La2FeRuGe2 (P21/m)

This crystal was modelled from LaRuGe (P4/nmm) by making a 2 + 2 superlattice of Ru and Fe (100) planes.

We optimised the atoms and lattice with plane-wave r2SCAN in our DFT code, keeping the symmetry. We then ran LDA (VASP) on the result. For comparison we relaxed it with PBEsol (our DFT code) and the machine-learned potential MACE-MPA-0.

Computing times, on virtual CPUs of a shared AMD EPYC server
Method | k-points | One run
r2SCAN (our DFT code) | 8×5×4 | 2.5 min on 1 CPU
PBEsol (our DFT code) | 8×5×4 | 98 s on 1 CPU
LDA (VASP) | 8×5×4 | not given
v2-sregTM (VASP) | 8×5×4 | not given
MACE-MPA-0 | n/a | under 1 s on 1 CPU
One run is the wall time to compute the 12-atom cell from scratch, at fixed geometry with those k-points, plus any analysis of its bands, orbitals and charges, which differs between methods.

The properties listed below are for a state with no moment on Fe. The density of states is a broadened average over interpolated bands, and can be 20% or more from the value at the Fermi level itself.

Monoclinic, P21/m (No. 11), with a = 7.047 Å, b = 4.273 Å, c = 8.549 Å, β = 90.2°
Ge 2e (0.171, 3/4, 0.117), 2e (0.821, 1/4, 0.365)
Fe 2e (0.004, 1/4, 0.126)
Ru 2e (0.004, 3/4, 0.375)
La 2e (0.303, 1/4, 0.880), 2e (0.305, 1/4, 0.370)

Property | r2SCAN | PBEsol | MACE-MPA-0 | LDA
Formation energy (eV/atom) | −0.538 | −0.609 | −0.582 | n/a
Volume per atom (Å³) | 21.45 | 20.62 | 21.73 | n/a
Bulk modulus (GPa) | 69 | 77 | 50 | n/a
Density of states within 0.4 eV of E_F (states/eV per atom) | 0.72 | 0.82 | n/a | 0.81
Shear modulus (GPa) | 36 | 37 | 33 | n/a
Debye temperature from elasticity (K) | 262 | 263 | 251 | n/a

It has no band gap in r2SCAN, and the states at the Fermi level are mainly La d and Fe d.

At 0 K, PBEsol finds no imaginary vibration at the zone centre.